Relaxed structures: WO3

Biaxial strain was applied to WO3 in the (110) plane. Positive strain is tensile. The atoms and the rest of the lattice relaxed, so that the only stress is the imposed one.

WO3 (P4/nmm), -1.5% biaxial strain in the (110) plane, relaxed in PBE (VASP):
{"group": "Cmme", "cell": {"a": 7.475, "b": 7.606, "c": 3.924}, "sites": [["O", "4c", 0, 0, 0], ["O", "4e", 0.25, 0.25, 0], ["O", "4g", 0, 0.25, 0.4858], ["W", "4g", 0, 0.25, 0.9371]]}

WO3 (P4/nmm), -3% biaxial strain in the (110) plane, relaxed in PBE (VASP):
{"group": "Cmme", "cell": {"a": 7.361, "b": 7.625, "c": 3.864}, "sites": [["O", "4c", 0, 0, 0], ["O", "4e", 0.25, 0.25, 0], ["O", "4g", 0, 0.25, 0.4789], ["W", "4g", 0, 0.25, 0.9368]]}

WO3 (P4/nmm), -4.5% biaxial strain in the (110) plane, relaxed in PBE (VASP) (doubtful):
{"group": "Cmme", "cell": {"a": 7.247, "b": 7.642, "c": 3.805}, "sites": [["O", "4c", 0, 0, 0], ["O", "4e", 0.25, 0.25, 0], ["O", "4g", 0, 0.25, 0.4718], ["W", "4g", 0, 0.25, 0.9351]]}

WO3 (P4/nmm), -4.5% biaxial strain in the (110) plane, other dimensions held, relaxed in PBE (VASP):
{"group": "Cmme", "cell": {"a": 7.247, "b": 7.589, "c": 3.805}, "sites": [["O", "4c", 0, 0, 0], ["O", "4e", 0.25, 0.25, 0], ["O", "4g", 0, 0.25, 0.4701], ["W", "4g", 0, 0.25, 0.9328]]}
